Trigonal Ti7Si4 from first principles

Ti7Si4 was built from Ti7Sn4 (R-3m) by replacing Sn by Si.

The geometry is from PBEsol (VASP, 500 eV cutoff) under symmetry constraints. Values from the machine-learned potential MACE-MPA-0 follow a separate relaxation.

Computing times, on virtual CPUs of a shared Intel Xeon server
Method | k-points | One run
PBEsol (VASP) | 7×7×7 | 2.3 min on 2 CPUs
MACE-MPA-0 | n/a | under 1 s on 1 CPU
One run is the wall time to compute the 11-atom cell from scratch, at fixed geometry with those k-points, plus any analysis of its bands, orbitals and charges, which differs between methods.

The density of states is a broadened average over interpolated bands, and can be 20% or more from the value at the Fermi level itself.

data_Ti7Si4
_symmetry_space_group_name_H-M 'R-3m'
_symmetry_Int_Tables_number 166
_cell_length_a 5.333
_cell_length_b 5.333
_cell_length_c 20.391
_cell_angle_alpha 90
_cell_angle_beta 90
_cell_angle_gamma 120
loop_
_atom_site_label
_atom_site_fract_x
_atom_site_fract_y
_atom_site_fract_z
Ti1 0 0 0
Ti2 0.0007 0.5003 0.1044
Si1 0 0 0.1226
Si2 0 0 0.3328

Method | Formation energy (eV/atom) | Volume per atom (Å³) | Density of states within 0.4 eV of E_F (states/eV per atom)
PBEsol | −0.617 | 15.22 | 0.96
MACE-MPA-0 | −0.594 | 15.61 | n/a

It has no band gap in PBEsol, and the states at the Fermi level are mainly Ti d.

At 0 K, MACE-MPA-0 finds it unstable, with imaginary vibration at the zone centre (down to 75i cm⁻¹).